Relaxed structures: In

In pure In, one In atom in 32 was replaced by As, Pt or Au. All runs used one cell of 32 atoms, in which the atoms and the lattice relaxed.

As substituting for In in In (I4/mmm), 1 in 32, relaxed in PBEsol (doubtful: the k-mesh, or the interpolation on it, may be too coarse):
{"group": "I4/mmm", "cell": {"a": 12.755, "c": 9.965}, "sites": [["As", "2a", 0, 0, 0], ["In", "2b", 0, 0, 0.5], ["In", "4c", 0, 0.5, 0], ["In", "8h", 0.2488, 0.2488, 0.5], ["In", "8i", 0, 0.2435, 0], ["In", "8j", 0, 0.2495, 0.5], ["In", "16k", 0.1247, 0.3753, 0.25], ["In", "16m", 0.1237, 0.1237, 0.2453]]}

As substituting for In in In (I4/mmm), 1 in 32, relaxed in r2SCAN (doubtful: the k-mesh, or the interpolation on it, may be too coarse):
{"group": "I4/mmm", "cell": {"a": 12.837, "c": 10.122}, "sites": [["As", "2a", 0, 0, 0], ["In", "2b", 0, 0, 0.5], ["In", "4c", 0, 0.5, 0], ["In", "8h", 0.2494, 0.2494, 0.5], ["In", "8i", 0, 0.2413, 0], ["In", "8j", 0, 0.2498, 0.5], ["In", "16k", 0.1244, 0.3756, 0.25], ["In", "16m", 0.1241, 0.1241, 0.2465]]}

As substituting for In in In (I4/mmm), 1 in 32, relaxed in HSE06 (doubtful: the k-mesh, or the interpolation on it, may be too coarse):
{"group": "I4/mmm", "cell": {"a": 12.918, "c": 10.133}, "sites": [["As", "2a", 0, 0, 0], ["In", "2b", 0, 0, 0.5], ["In", "4c", 0, 0.5, 0], ["In", "8h", 0.249, 0.249, 0.5], ["In", "8i", 0, 0.2415, 0], ["In", "8j", 0, 0.2494, 0.5], ["In", "16k", 0.1245, 0.3755, 0.25], ["In", "16m", 0.1238, 0.1238, 0.2456]]}

Pt substituting for In in In (I4/mmm), 1 in 32, relaxed in PBEsol (doubtful: the cells may differ in a second way, such as a distortion that only some of them made, so their differences needn't come from the stated change):
32
Lattice="-0.0042 -0.0068 10.1355 -6.3147 6.3084 5.0661 -6.3174 -6.3154 -5.0606" pbc="T T T"
In -4.744 -4.742 -2.46
In -3.16 -3.121 0.001
In -9.999 -0.005 0.041
In -2.667 0.007 0.035
In -6.333 -3.15 0.061
In -6.264 -0.018 0.173
In -4.704 -4.692 2.405
In -1.621 -1.597 2.586
In -7.896 1.559 2.628
In -4.756 1.562 2.649
In -1.6 1.588 2.597
In -7.893 -1.558 2.682
In -4.792 -1.575 2.727
In -0.02 -0.011 4.963
In -6.33 -3.677 5.11
In -9.447 -3.174 5.086
In -3.2 -3.19 5.085
In -9.479 0.001 5.13
In -3.182 0.002 5.129
In -3.196 3.187 5.073
In -6.334 3.658 5.101
In -6.338 0.134 5.24
In -1.659 -1.634 7.487
In -1.641 1.631 7.471
In -7.896 -1.56 7.733
In -4.79 -1.584 7.676
In -4.747 4.705 7.658
In -7.9 1.55 7.78
In -4.751 1.544 7.769
Pt -0.019 -0.004 9.029
In -6.326 3.142 10.197
In -4.703 4.674 12.544

Pt substituting for In in In (I4/mmm), 1 in 32, relaxed in HSE06 (doubtful: the cells may differ in a second way, such as a distortion that only some of them made, so their differences needn't come from the stated change):
32
Lattice="-0.0121 -0.0116 10.3209 -6.4016 6.3923 5.1607 -6.3867 -6.3895 -5.1453" pbc="T T T"
In -4.79 -4.79 -2.516
In -9.631 -3.151 0.035
In -3.193 -3.157 0.005
In -6.408 -3.181 0.058
In -6.317 -0.017 0.257
In -4.756 -4.746 2.403
In -1.657 -1.63 2.617
In -1.632 1.618 2.628
In -7.99 1.579 2.724
In -7.977 -1.583 2.805
In -4.861 -1.602 2.848
In -4.824 1.591 2.759
In -0.026 -0.016 4.985
In -6.41 -3.803 5.168
In -9.553 -3.213 5.207
In -3.253 -3.238 5.198
In -9.593 0.007 5.223
In -3.232 0.002 5.215
In -6.42 3.78 5.161
In -6.422 0.189 5.417
In -1.696 -1.673 7.579
In -1.676 1.652 7.557
In -4.802 4.758 7.784
In -8.002 -1.566 7.94
In -4.858 -1.593 7.865
In -8.016 1.563 8
In -4.808 1.561 7.983
Pt -0.029 -0.016 9.053
In -10.207 -0.01 10.329
In -2.644 -0.005 10.316
In -6.416 3.181 10.377
In -4.768 4.723 12.727

Au substituting for In in In (I4/mmm), 1 in 32, relaxed in PBEsol (doubtful: the k-mesh, or the interpolation on it, may be too coarse):
{"group": "I4/mmm", "cell": {"a": 12.668, "c": 10.054}, "sites": [["Au", "2a", 0, 0, 0], ["In", "2b", 0, 0, 0.5], ["In", "4c", 0, 0.5, 0], ["In", "8h", 0.2483, 0.2483, 0.5], ["In", "8i", 0, 0.238, 0], ["In", "8j", 0, 0.2487, 0.5], ["In", "16k", 0.1255, 0.3745, 0.25], ["In", "16m", 0.1229, 0.1229, 0.2445]]}

Au substituting for In in In (I4/mmm), 1 in 32, relaxed in r2SCAN (doubtful: the k-mesh, or the interpolation on it, may be too coarse):
{"group": "I4/mmm", "cell": {"a": 12.761, "c": 10.192}, "sites": [["Au", "2a", 0, 0, 0], ["In", "2b", 0, 0, 0.5], ["In", "4c", 0, 0.5, 0], ["In", "8h", 0.2485, 0.2485, 0.5], ["In", "8i", 0, 0.2368, 0], ["In", "8j", 0, 0.2489, 0.5], ["In", "16k", 0.1254, 0.3746, 0.25], ["In", "16m", 0.123, 0.123, 0.2446]]}

Au substituting for In in In (I4/mmm), 1 in 32, relaxed in HSE06 (doubtful: the k-mesh, or the interpolation on it, may be too coarse):
{"group": "I4/mmm", "cell": {"a": 12.841, "c": 10.214}, "sites": [["Au", "2a", 0, 0, 0], ["In", "2b", 0, 0, 0.5], ["In", "4c", 0, 0.5, 0], ["In", "8h", 0.2483, 0.2483, 0.5], ["In", "8i", 0, 0.2376, 0], ["In", "8j", 0, 0.2486, 0.5], ["In", "16k", 0.1255, 0.3745, 0.25], ["In", "16m", 0.1229, 0.1229, 0.2448]]}
